Relaxed structures: Ti6ZnSn

A uniaxial stress strained Ti6ZnSn along [001]. Positive strain is tensile. The atoms and the rest of the lattice relaxed, so that the only stress is the imposed one.

Ti6ZnSn (P4/mmm), relaxed in r2SCAN (VASP):
{"group": "P4/mmm", "cell": {"a": 4.062, "c": 16.464}, "sites": [["Sn", "2g", 0, 0, 0.3705], ["Ti", "2e", 0, 0.5, 0.5], ["Ti", "2f", 0, 0.5, 0], ["Ti", "2h", 0.5, 0.5, 0.1188], ["Ti", "2h", 0.5, 0.5, 0.3673], ["Ti", "4i", 0, 0.5, 0.2398], ["Zn", "2g", 0, 0, 0.1197]]}

Ti6ZnSn (P4/mmm), relaxed in PBEsol (GPAW):
{"group": "P4/mmm", "cell": {"a": 4.017, "c": 16.275}, "sites": [["Sn", "2g", 0, 0, 0.3702], ["Ti", "2e", 0, 0.5, 0.5], ["Ti", "2f", 0, 0.5, 0], ["Ti", "2h", 0.5, 0.5, 0.1189], ["Ti", "2h", 0.5, 0.5, 0.3674], ["Ti", "4i", 0, 0.5, 0.2396], ["Zn", "2g", 0, 0, 0.1196]]}

Ti6ZnSn (P4/mmm), -1% uniaxial strain along [001], relaxed in r2SCAN (VASP):
{"group": "P4/mmm", "cell": {"a": 4.078, "c": 16.298}, "sites": [["Sn", "2g", 0, 0, 0.3705], ["Ti", "2e", 0, 0.5, 0.5], ["Ti", "2f", 0, 0.5, 0], ["Ti", "2h", 0.5, 0.5, 0.119], ["Ti", "2h", 0.5, 0.5, 0.3676], ["Ti", "4i", 0, 0.5, 0.24], ["Zn", "2g", 0, 0, 0.1196]]}

Ti6ZnSn (P4/mmm), -1% uniaxial strain along [001], relaxed in PBEsol (GPAW):
{"group": "P4/mmm", "cell": {"a": 4.033, "c": 16.112}, "sites": [["Sn", "2g", 0, 0, 0.3702], ["Ti", "2e", 0, 0.5, 0.5], ["Ti", "2f", 0, 0.5, 0], ["Ti", "2h", 0.5, 0.5, 0.1191], ["Ti", "2h", 0.5, 0.5, 0.3678], ["Ti", "4i", 0, 0.5, 0.2399], ["Zn", "2g", 0, 0, 0.1196]]}

Ti6ZnSn (P4/mmm), -2% uniaxial strain along [001], relaxed in r2SCAN (VASP):
{"group": "P4/mmm", "cell": {"a": 4.096, "c": 16.134}, "sites": [["Sn", "2g", 0, 0, 0.3705], ["Ti", "2e", 0, 0.5, 0.5], ["Ti", "2f", 0, 0.5, 0], ["Ti", "2h", 0.5, 0.5, 0.1194], ["Ti", "2h", 0.5, 0.5, 0.3683], ["Ti", "4i", 0, 0.5, 0.2406], ["Zn", "2g", 0, 0, 0.1197]]}

Ti6ZnSn (P4/mmm), -2% uniaxial strain along [001], relaxed in PBEsol (GPAW):
{"group": "P4/mmm", "cell": {"a": 4.051, "c": 15.949}, "sites": [["Sn", "2g", 0, 0, 0.3702], ["Ti", "2e", 0, 0.5, 0.5], ["Ti", "2f", 0, 0.5, 0], ["Ti", "2h", 0.5, 0.5, 0.1194], ["Ti", "2h", 0.5, 0.5, 0.3683], ["Ti", "4i", 0, 0.5, 0.2404], ["Zn", "2g", 0, 0, 0.1197]]}

Ti6ZnSn (P4/mmm), -3% uniaxial strain along [001], relaxed in r2SCAN (VASP):
{"group": "P4/mmm", "cell": {"a": 4.114, "c": 15.969}, "sites": [["Sn", "2g", 0, 0, 0.3705], ["Ti", "2e", 0, 0.5, 0.5], ["Ti", "2f", 0, 0.5, 0], ["Ti", "2h", 0.5, 0.5, 0.1198], ["Ti", "2h", 0.5, 0.5, 0.369], ["Ti", "4i", 0, 0.5, 0.2412], ["Zn", "2g", 0, 0, 0.1198]]}

Ti6ZnSn (P4/mmm), -3% uniaxial strain along [001], relaxed in PBEsol (GPAW):
{"group": "P4/mmm", "cell": {"a": 4.07, "c": 15.787}, "sites": [["Sn", "2g", 0, 0, 0.3703], ["Ti", "2e", 0, 0.5, 0.5], ["Ti", "2f", 0, 0.5, 0], ["Ti", "2h", 0.5, 0.5, 0.1198], ["Ti", "2h", 0.5, 0.5, 0.3691], ["Ti", "4i", 0, 0.5, 0.2411], ["Zn", "2g", 0, 0, 0.1197]]}

Ti6ZnSn (P4/mmm), -3% uniaxial strain along [001], other dimensions held, relaxed in r2SCAN (VASP):
{"group": "P4/mmm", "cell": {"a": 4.062, "c": 15.969}, "sites": [["Sn", "2g", 0, 0, 0.3704], ["Ti", "2e", 0, 0.5, 0.5], ["Ti", "2f", 0, 0.5, 0], ["Ti", "2h", 0.5, 0.5, 0.1193], ["Ti", "2h", 0.5, 0.5, 0.3683], ["Ti", "4i", 0, 0.5, 0.2404], ["Zn", "2g", 0, 0, 0.1197]]}

Ti6ZnSn (P4/mmm), -3% uniaxial strain along [001], other dimensions held, relaxed in PBEsol (GPAW):
{"group": "P4/mmm", "cell": {"a": 4.017, "c": 15.787}, "sites": [["Sn", "2g", 0, 0, 0.3701], ["Ti", "2e", 0, 0.5, 0.5], ["Ti", "2f", 0, 0.5, 0], ["Ti", "2h", 0.5, 0.5, 0.1194], ["Ti", "2h", 0.5, 0.5, 0.3685], ["Ti", "4i", 0, 0.5, 0.2404], ["Zn", "2g", 0, 0, 0.1196]]}
